Relaxed structures: CaV2O6

In CaV2O6, one O atom in 36 (site 1 of 3) was replaced by S or Se. All runs used one cell of 54 atoms, in which the atoms and the lattice relaxed.

CaV2O6 (C2/m), relaxed in SOGGA (VASP):
{"group": "C2/m", "cell": {"a": 10.232, "b": 3.618, "c": 7.153, "beta": 102.88}, "sites": [["Ca", "2a", 0, 0, 0], ["O", "4i", 0.0976, 0, 0.7376], ["O", "4i", 0.1348, 0.5, 0.1296], ["O", "4i", 0.2439, 0, 0.3966], ["V", "4i", 0.2403, 0, 0.6727]]}

CaV2O6 (C2/m), relaxed in r2SCAN+rVV10 (our DFT code):
{"group": "C2/m", "cell": {"a": 9.716, "b": 3.628, "c": 7.105, "beta": 105.16}, "sites": [["Ca", "2a", 0, 0, 0], ["O", "4i", 0.0702, 0, 0.7139], ["O", "4i", 0.1493, 0.5, 0.1216], ["O", "4i", 0.2407, 0.5, 0.5983], ["V", "4i", 0.2249, 0, 0.6661]]}

S substituting for O (site 1 of 3) in CaV2O6 (C2/m), 1 in 36, relaxed in r2SCAN (our DFT code):
54
Lattice="-3.4477 5.4441 -6.9982 3.4477 5.4441 6.9982 10.3547 0 0.074" pbc="T T T"
Ca -3.436 5.444 -6.987
O 2.763 5.444 -6.03
O 5.299 5.444 -5.24
V 3.772 5.444 -4.696
O 3.572 3.632 -4.167
O -1.302 5.444 -4.218
O 3.572 7.257 -4.167
O 3.162 5.444 -2.778
O 8.744 3.617 -2.692
O 8.744 7.272 -2.692
V 8.434 5.444 -2.285
V 8.277 1.836 -2.214
V 2.999 3.64 -2.249
S 6.375 5.444 -2.189
V 2.999 7.249 -2.249
V 8.277 9.052 -2.214
O 6.709 1.938 -1.813
O 1.437 3.568 -1.812
O 1.437 7.32 -1.812
O 6.709 8.95 -1.813
O 3.936 3.695 -0.86
O 3.936 7.193 -0.86
O 9.196 1.803 -0.811
O 9.166 5.444 -0.781
O 9.196 9.085 -0.811
Ca 5.169 1.847 -0.06
Ca 5.169 9.041 -0.06
Ca 10.365 3.613 0.124
Ca 10.365 7.276 0.124
Ca 5.084 5.444 0.274
O 1.222 5.444 0.891
O 1.202 1.771 0.962
O 6.342 3.607 0.964
O 6.342 7.281 0.964
O 1.202 9.117 0.962
O 3.752 1.993 1.794
O 3.752 8.895 1.794
O 8.856 3.648 1.917
O 8.856 7.24 1.917
O 3.678 5.444 2.035
V 2.22 1.841 2.294
V 7.292 3.619 2.348
V 2.084 5.444 2.336
V 7.292 7.269 2.348
V 2.22 9.047 2.294
O 1.773 3.634 2.771
O 6.953 5.444 2.809
O 1.773 7.254 2.771
O 6.801 3.625 4.279
O 11.931 5.444 4.323
O 6.801 7.263 4.279
V 6.481 5.444 4.736
O 4.92 5.444 5.173
O 7.44 5.444 6.115

S substituting for O (site 1 of 3) in CaV2O6 (C2/m), 1 in 36, relaxed in PBEsol (our DFT code):
54
Lattice="-3.6173 5.417 -7.1081 3.6173 5.417 7.1081 10.5847 0 0.2128" pbc="T T T"
Ca 6.978 5.417 -6.854
O 2.705 5.417 -5.987
O 5.277 5.417 -5.257
V 3.76 5.417 -4.679
O -1.453 5.417 -4.316
O 3.548 3.612 -4.152
O 3.548 7.222 -4.152
O 3.311 5.417 -2.73
O 8.944 3.6 -2.624
O 8.944 7.234 -2.624
V 3.124 3.619 -2.197
V 8.627 5.417 -2.207
V 3.124 7.215 -2.197
V 8.501 1.829 -2.111
S 6.57 5.417 -2.07
V 8.501 9.005 -2.111
O 1.586 3.591 -1.67
O 1.586 7.243 -1.67
O 6.966 1.959 -1.597
O 6.966 8.875 -1.597
O 4.144 3.65 -0.864
O 4.144 7.184 -0.864
O 9.519 1.772 -0.775
O 9.519 9.062 -0.775
O 9.402 5.417 -0.721
Ca 5.326 1.834 0.043
Ca 5.326 9 0.043
Ca 10.563 3.598 0.233
Ca 10.563 7.236 0.233
Ca 5.169 5.417 0.316
O 1.098 1.783 1.043
O 1.082 5.417 0.982
O 1.098 9.051 1.043
O 6.372 3.614 1.135
O 6.372 7.22 1.135
O 3.703 1.973 1.698
O 3.703 8.861 1.698
O 8.947 3.606 1.914
O 3.621 5.417 1.928
O 8.947 7.228 1.914
V 2.206 1.832 2.304
V 2.206 9.002 2.304
V 2.054 5.417 2.355
V 7.414 3.605 2.454
V 7.414 7.229 2.454
O 1.809 3.615 2.827
O 1.809 7.219 2.827
O 7.158 5.417 2.959
O 7.028 3.606 4.408
O 7.028 7.228 4.408
O 12.246 5.417 4.509
V 6.794 5.417 4.909
O 5.277 5.417 5.488
O 7.877 5.417 6.196

S substituting for O (site 1 of 3) in CaV2O6 (C2/m), 1 in 36, relaxed in SOGGA (VASP):
54
Lattice="-3.5039 5.4193 -7.0527 3.5039 5.4193 7.0527 10.4237 0 0.1238" pbc="T T T"
Ca 6.93 5.419 -6.905
O 2.746 5.419 -6.021
O 5.301 5.419 -5.248
V 3.771 5.419 -4.69
O -1.375 5.419 -4.266
O 3.567 3.614 -4.164
O 3.567 7.225 -4.164
O 3.222 5.419 -2.765
O 8.791 3.602 -2.678
O 8.791 7.237 -2.678
V 8.476 5.419 -2.266
V 8.344 1.828 -2.187
V 3.053 3.621 -2.234
S 6.42 5.419 -2.153
V 3.053 7.218 -2.234
V 8.344 9.011 -2.187
O 1.496 3.572 -1.751
O 1.496 7.266 -1.751
O 6.784 1.943 -1.735
O 6.784 8.895 -1.735
O 4.028 3.667 -0.865
O 4.028 7.172 -0.865
O 9.303 1.783 -0.806
O 9.221 5.419 -0.762
O 9.303 9.056 -0.806
Ca 5.227 1.835 -0.015
Ca 5.227 9.003 -0.015
Ca 10.412 3.6 0.152
Ca 10.412 7.239 0.152
Ca 5.116 5.419 0.288
O 1.153 5.419 0.926
O 1.149 1.778 0.989
O 6.344 3.6 1.031
O 6.344 7.239 1.031
O 1.149 9.061 0.989
O 3.725 1.972 1.754
O 3.725 8.867 1.754
O 8.886 3.621 1.914
O 8.886 7.218 1.914
O 3.651 5.419 1.985
V 2.199 1.832 2.3
V 2.062 5.419 2.344
V 2.199 9.007 2.3
V 7.329 3.605 2.395
V 7.329 7.234 2.395
O 1.787 3.617 2.799
O 1.787 7.222 2.799
O 7.029 5.419 2.875
O 6.872 3.609 4.332
O 6.872 7.23 4.332
O 12.016 5.419 4.39
V 6.594 5.419 4.81
O 5.045 5.419 5.311
O 7.604 5.419 6.157

S substituting for O (site 1 of 3) in CaV2O6 (C2/m), 1 in 36, relaxed in r2SCAN+rVV10 (our DFT code):
54
Lattice="-3.2596 5.4315 -6.859 3.2596 5.4315 6.859 10.0621 0 -0.0615" pbc="T T T"
O 2.79 5.431 -6.022
O 5.309 5.431 -5.233
V 3.783 5.431 -4.681
O 3.615 3.629 -4.131
O -1.151 5.431 -4.113
O 3.615 7.234 -4.131
O 8.465 3.609 -2.767
O 2.966 5.431 -2.817
O 8.465 7.254 -2.767
V 8.171 5.431 -2.358
V 7.997 1.831 -2.309
V 2.872 3.637 -2.274
S 6.11 5.431 -2.279
V 2.872 7.226 -2.274
V 7.997 9.032 -2.309
O 6.414 1.923 -1.969
O 6.414 8.94 -1.969
O 1.299 3.508 -1.888
O 1.299 7.355 -1.888
O 8.854 1.811 -0.87
O 3.75 3.722 -0.85
O 3.75 7.141 -0.85
O 8.854 9.052 -0.87
O 8.864 5.431 -0.839
Ca 4.981 1.847 -0.147
Ca 4.981 9.016 -0.147
Ca 0.03 3.598 0.064
Ca 0.03 7.265 0.064
Ca 4.994 5.431 0.249
O 6.251 3.564 0.818
O 1.284 5.431 0.796
O 6.251 7.299 0.818
O 1.266 1.751 0.868
O 1.266 9.112 0.868
O 3.76 2.001 1.836
O 3.76 8.861 1.836
O 8.714 3.664 1.875
O 8.714 7.199 1.875
O 3.666 5.431 2.057
V 7.135 3.605 2.243
V 7.135 7.258 2.243
V 2.203 1.835 2.256
V 2.061 5.431 2.285
V 2.203 9.028 2.256
O 1.72 3.626 2.696
O 6.735 5.431 2.656
O 1.72 7.237 2.696
O 6.536 3.619 4.144
O 11.498 5.431 4.106
O 6.536 7.244 4.144
V 6.161 5.431 4.562
O 4.578 5.431 4.903
O 7.015 5.431 6.008
Ca 3.283 5.431 6.823

S substituting for O (site 1 of 3) in CaV2O6 (C2/m), 1 in 36, relaxed in HSE06 (our DFT code):
54
Lattice="-3.6753 5.443 -7.1068 3.6753 5.443 7.1068 10.6972 0 0.2432" pbc="T T T"
Ca 7.033 5.443 -6.816
O 2.698 5.443 -5.938
O 5.256 5.443 -5.244
V 3.763 5.443 -4.658
O -1.481 5.443 -4.311
O 3.557 3.63 -4.137
O 3.557 7.256 -4.137
O 3.348 5.443 -2.717
O 9.039 3.618 -2.599
O 9.039 7.268 -2.599
V 3.163 3.637 -2.191
V 8.735 5.443 -2.186
V 3.163 7.249 -2.191
V 8.611 1.836 -2.085
V 8.611 9.05 -2.085
S 6.698 5.443 -2.021
O 7.103 1.951 -1.552
O 1.65 3.612 -1.649
O 1.65 7.274 -1.649
O 7.103 8.935 -1.552
O 4.198 3.66 -0.891
O 4.198 7.226 -0.891
O 9.647 1.781 -0.784
O 9.647 9.105 -0.784
O 9.537 5.443 -0.733
Ca 5.383 1.841 0.056
Ca 5.383 9.045 0.056
Ca 10.677 3.614 0.271
Ca 5.209 5.443 0.328
Ca 10.677 7.272 0.271
O 1.062 5.443 1.037
O 1.098 1.789 1.089
O 1.098 9.097 1.089
O 6.41 3.632 1.191
O 6.41 7.254 1.191
O 3.694 1.972 1.687
O 3.694 8.914 1.687
O 8.978 3.619 1.918
O 3.605 5.443 1.905
O 8.978 7.267 1.918
V 2.225 1.841 2.312
V 2.225 9.045 2.312
V 2.067 5.443 2.366
V 7.472 3.621 2.474
V 7.472 7.265 2.474
O 1.847 3.633 2.834
O 1.847 7.253 2.834
O 7.233 5.443 2.975
O 7.111 3.623 4.414
O 7.111 7.263 4.414
O 12.409 5.443 4.538
V 6.894 5.443 4.913
O 5.404 5.443 5.509
O 7.997 5.443 6.161

Se substituting for O (site 1 of 3) in CaV2O6 (C2/m), 1 in 36, relaxed in r2SCAN (our DFT code):
54
Lattice="-3.4988 5.4397 -7.0158 3.4988 5.4397 7.0158 10.4547 0 0.0992" pbc="T T T"
Ca 6.966 5.44 -6.884
O 2.708 5.44 -6.027
O 5.254 5.44 -5.292
V 3.742 5.44 -4.712
O 3.555 3.629 -4.173
O -1.228 5.44 -4.221
O 3.555 7.25 -4.173
O 3.152 5.44 -2.78
O 8.892 3.607 -2.669
O 8.892 7.272 -2.669
Se 6.408 5.44 -2.267
V 8.598 5.44 -2.271
V 8.394 1.839 -2.18
V 3.01 3.638 -2.243
V 3.01 7.242 -2.243
V 8.394 9.04 -2.18
O 6.83 1.963 -1.77
O 1.458 3.559 -1.774
O 1.458 7.321 -1.774
O 6.83 8.917 -1.77
O 3.973 3.699 -0.872
O 3.973 7.181 -0.872
O 9.324 1.802 -0.784
O 9.324 9.077 -0.784
O 9.289 5.44 -0.749
Ca 5.218 1.854 -0.079
Ca 5.218 9.025 -0.079
Ca 10.473 3.605 0.182
Ca 10.473 7.274 0.182
Ca 5.102 5.44 0.307
O 1.226 5.44 0.918
O 1.201 1.752 1.008
O 6.376 3.608 0.979
O 6.376 7.271 0.979
O 1.201 9.128 1.008
O 3.775 2.037 1.753
O 3.775 8.842 1.753
O 8.897 3.64 1.921
O 8.897 7.24 1.921
O 3.691 5.44 2.049
V 2.265 1.843 2.302
V 2.265 9.036 2.302
V 7.334 3.615 2.358
V 2.099 5.44 2.355
V 7.334 7.265 2.358
O 1.79 3.632 2.786
O 6.996 5.44 2.824
O 1.79 7.247 2.786
O 6.865 3.62 4.296
O 6.865 7.259 4.296
O 12.08 5.44 4.377
V 6.556 5.44 4.759
O 5.007 5.44 5.235
O 7.553 5.44 6.111

Se substituting for O (site 1 of 3) in CaV2O6 (C2/m), 1 in 36, relaxed in PBEsol (our DFT code):
54
Lattice="-3.6044 5.4151 -7.0928 3.6044 5.4151 7.0928 10.5897 0 0.1904" pbc="T T T"
Ca 6.995 5.415 -6.845
O 2.684 5.415 -6.004
O 5.252 5.415 -5.289
V 3.74 5.415 -4.698
O -1.341 5.415 -4.295
O 3.541 3.612 -4.163
O 3.541 7.219 -4.163
O 3.254 5.415 -2.751
O 9.006 3.593 -2.628
O 9.006 7.238 -2.628
V 3.095 3.618 -2.209
Se 6.513 5.415 -2.192
V 8.701 5.415 -2.226
V 3.095 7.212 -2.209
V 8.526 1.832 -2.116
V 8.526 8.998 -2.116
O 1.559 3.575 -1.675
O 1.559 7.255 -1.675
O 6.983 1.983 -1.627
O 6.983 8.847 -1.627
O 4.118 3.662 -0.878
O 4.118 7.168 -0.878
O 9.522 1.773 -0.763
O 9.522 9.057 -0.763
O 9.42 5.415 -0.712
Ca 5.322 1.842 -0.003
Ca 5.322 8.989 -0.003
Ca 10.576 3.593 0.242
Ca 10.576 7.238 0.242
Ca 5.151 5.415 0.334
O 1.113 5.415 0.982
O 1.12 1.765 1.063
O 6.382 3.609 1.096
O 6.382 7.221 1.096
O 1.12 9.065 1.063
O 3.73 2.011 1.682
O 3.73 8.819 1.682
O 8.946 3.607 1.914
O 8.946 7.223 1.914
O 3.642 5.415 1.969
V 2.244 1.835 2.308
V 2.244 8.995 2.308
V 7.405 3.602 2.43
V 2.067 5.415 2.368
V 7.405 7.229 2.43
O 1.815 3.614 2.829
O 1.815 7.216 2.829
O 7.13 5.415 2.929
O 6.998 3.604 4.381
O 6.998 7.226 4.381
O 12.251 5.415 4.496
V 6.76 5.415 4.879
O 5.245 5.415 5.462
O 7.848 5.415 6.162

Se substituting for O (site 1 of 3) in CaV2O6 (C2/m), 1 in 36, relaxed in SOGGA (VASP):
54
Lattice="-3.5509 5.4158 -7.0696 3.5509 5.4158 7.0696 10.5144 0 0.1479" pbc="T T T"
Ca 6.972 5.416 -6.879
O 2.703 5.416 -6.018
O 5.267 5.416 -5.292
V 3.749 5.416 -4.703
O -1.309 5.416 -4.274
O 3.558 3.612 -4.168
O 3.558 7.219 -4.168
O 3.213 5.416 -2.768
O 8.932 3.593 -2.657
O 8.932 7.238 -2.657
V 8.629 5.416 -2.256
V 8.448 1.832 -2.157
V 3.066 3.62 -2.227
Se 6.442 5.416 -2.227
V 3.066 7.212 -2.227
V 8.448 8.999 -2.157
O 6.892 1.98 -1.696
O 1.518 3.564 -1.716
O 1.518 7.268 -1.716
O 6.892 8.852 -1.696
O 4.064 3.673 -0.876
O 4.064 7.159 -0.876
O 9.417 1.779 -0.783
O 9.417 9.053 -0.783
O 9.336 5.416 -0.734
Ca 5.276 1.843 -0.029
Ca 5.276 8.989 -0.029
Ca 10.507 3.593 0.201
Ca 10.507 7.238 0.201
Ca 5.128 5.416 0.329
O 1.153 5.416 0.949
O 1.141 1.762 1.034
O 1.141 9.07 1.034
O 6.373 3.601 1.051
O 6.373 7.231 1.051
O 3.739 2.014 1.71
O 3.739 8.818 1.71
O 8.922 3.616 1.917
O 8.922 7.216 1.917
O 3.657 5.416 2.004
V 2.237 1.835 2.307
V 2.237 8.997 2.307
V 7.369 3.602 2.407
V 2.068 5.416 2.363
V 7.369 7.23 2.407
O 1.797 3.614 2.814
O 1.797 7.217 2.814
O 7.07 5.416 2.892
O 6.932 3.605 4.35
O 6.932 7.227 4.35
O 12.136 5.416 4.439
V 6.669 5.416 4.834
O 5.134 5.416 5.376
O 7.718 5.416 6.151

Se substituting for O (site 1 of 3) in CaV2O6 (C2/m), 1 in 36, relaxed in r2SCAN+rVV10 (our DFT code):
54
Lattice="-3.3064 5.4268 -6.8608 3.3064 5.4268 6.8608 10.1625 0 -0.044" pbc="T T T"
O 2.726 5.427 -6.009
O 5.258 5.427 -5.298
V 3.752 5.427 -4.696
O 3.608 3.627 -4.131
O -1.068 5.427 -4.103
O 3.608 7.227 -4.131
O 2.947 5.427 -2.815
O 8.612 3.599 -2.745
O 8.612 7.255 -2.745
V 8.107 1.835 -2.281
V 2.885 3.635 -2.263
Se 6.159 5.427 -2.327
V 8.346 5.427 -2.341
V 2.885 7.218 -2.263
V 8.107 9.019 -2.281
O 6.523 1.946 -1.944
O 1.318 3.481 -1.862
O 1.318 7.373 -1.862
O 6.523 8.908 -1.944
O 8.966 1.82 -0.843
O 3.777 3.736 -0.848
O 9.01 5.427 -0.811
O 3.777 7.118 -0.848
O 8.966 9.034 -0.843
Ca 5.02 1.857 -0.175
Ca 5.02 8.997 -0.175
Ca 0.052 3.587 0.101
Ca 0.052 7.266 0.101
Ca 5.016 5.427 0.301
O 6.292 3.559 0.825
O 1.312 5.427 0.798
O 6.292 7.295 0.825
O 1.277 1.72 0.895
O 1.277 9.134 0.895
O 3.79 2.059 1.806
O 3.79 8.795 1.806
O 8.762 3.66 1.876
O 8.762 7.194 1.876
O 3.683 5.427 2.093
V 7.183 3.6 2.244
V 7.183 7.254 2.244
V 2.249 1.837 2.257
V 2.075 5.427 2.296
V 2.249 9.016 2.257
O 1.712 3.623 2.691
O 6.771 5.427 2.656
O 1.712 7.231 2.691
O 11.65 5.427 4.146
O 6.624 3.615 4.159
O 6.624 7.239 4.159
V 6.232 5.427 4.572
O 4.649 5.427 4.919
O 7.095 5.427 6.014
Ca 3.321 5.427 6.826

Se substituting for O (site 1 of 3) in CaV2O6 (C2/m), 1 in 36, relaxed in HSE06 (our DFT code):
54
Lattice="-3.6957 5.4396 -7.1084 3.6957 5.4396 7.1084 10.746 0 0.2487" pbc="T T T"
Ca 7.064 5.44 -6.795
O 2.673 5.44 -5.939
O 5.233 5.44 -5.272
V 3.747 5.44 -4.668
O -1.409 5.44 -4.313
O 3.552 3.629 -4.139
O 3.552 7.251 -4.139
O 3.327 5.44 -2.722
O 9.136 3.61 -2.591
O 9.136 7.269 -2.591
V 3.16 3.635 -2.189
V 8.841 5.44 -2.191
V 3.16 7.244 -2.189
V 8.676 1.839 -2.071
Se 6.669 5.44 -2.119
V 8.676 9.04 -2.071
O 1.652 3.601 -1.634
O 1.652 7.278 -1.634
O 7.168 1.975 -1.538
O 7.168 8.904 -1.538
O 4.203 3.665 -0.896
O 4.203 7.214 -0.896
O 9.71 1.776 -0.769
O 9.71 9.104 -0.769
O 9.596 5.44 -0.715
Ca 5.41 1.847 0.035
Ca 5.41 9.033 0.035
Ca 10.727 3.608 0.297
Ca 10.727 7.271 0.297
Ca 5.206 5.44 0.361
O 1.106 1.776 1.115
O 1.063 5.44 1.051
O 1.106 9.103 1.115
O 6.428 3.63 1.191
O 6.428 7.25 1.191
O 3.71 2.007 1.659
O 3.71 8.872 1.659
O 8.997 3.615 1.919
O 3.606 5.44 1.924
O 8.997 7.264 1.919
V 2.258 1.844 2.314
V 2.258 9.035 2.314
V 2.068 5.44 2.38
V 7.49 3.617 2.473
V 7.49 7.262 2.473
O 1.851 3.631 2.842
O 1.851 7.248 2.842
O 7.246 5.44 2.975
O 7.137 3.62 4.416
O 7.137 7.259 4.416
O 12.474 5.44 4.558
V 6.927 5.44 4.915
O 5.446 5.44 5.532
O 8.049 5.44 6.147
